Crystal record: CuAg3Sb4 (Cm)

This crystal was built from AgSn (Cmcm) by replacing Sn by Sb, then replacing 25% of the Ag by Cu in an ordered pattern.

Method
PBEsol: plane-wave DFT (VASP), gave the structure
HSE06: hybrid DFT (VASP), at the PBEsol geometry
PET-OMat-S: machine-learned potential, relaxed for itself

Computing times, on virtual CPUs of a shared Intel Xeon server
Method | k-points | One run
PBEsol (VASP) | 7×7×7 | not given
r2SCAN (GPAW) | 7×7×7 | 6.4 min on 8 CPUs
r2SCAN-L (VASP) | 7×7×7 | not given
HSE06 (VASP) | 6×6×6 | not given
RPA@r2SCAN (VASP) | n/a | not given
PET-OMat-S | n/a | under 1 s on 1 CPU
One run is the wall time to compute the 8-atom cell from scratch, at fixed geometry with those k-points, plus any analysis of its bands, orbitals and charges, which differs between methods. HSE06 (VASP) takes its exact exchange from every second k-point along each axis. The RPA's time for a cell covers about twenty starts of its program, on the primitive cell and several k-meshes, which count as one run.

HSE06 tends to make a metal's bands too wide and its moments too large, so a GGA is often nearer to measurement. The density of states is a broadened average over interpolated bands, and can be 20% or more from the value at the Fermi level itself.

Structure
The crystal is monoclinic (Cm). Its primitive cell in POSCAR format:
CuAg3Sb4
1.0
-2.03 -5.1851 0
-3.966 -0.0374 -4.1083
3.966 0.0374 -4.1083
Cu Ag Sb
1 3 4
Direct
0.8305 0.149 0.101
0.8036 0.6739 0.5761
0.1729 0.843 0.914
0.1729 0.336 0.407
0.3247 0.3008 0.9492
0.2503 0.8194 0.4306
0.7225 0.68 0.0522
0.7225 0.1978 0.57

Properties
Formation energy (eV/atom): PBEsol gives 0.102, PET-OMat-S gives 0.123
Volume per atom (Å³): PBEsol gives 21.04, PET-OMat-S gives 22.55
Density of states within 0.4 eV of E_F (states/eV per atom): PBEsol gives 0.43, HSE06 gives 0.34

It has no band gap in PBEsol. It has none in HSE06 either.

Stability
At 0 K, PET-OMat-S finds it unstable against strain. In PBEsol it is unstable against its elements. The RPA's numerical error is about 5 meV per atom in a crystal with a clear gap and 15 in one without, or at times three times that, so it doesn't resolve smaller differences. In RPA@r2SCAN (VASP), at the PBEsol geometry and so with some strain energy, this crystal's formation energy from the elements is 0.164 eV/atom, and its energy of mixing from AgSb and CuSb in the Cmcm structure is 19.7 meV/atom.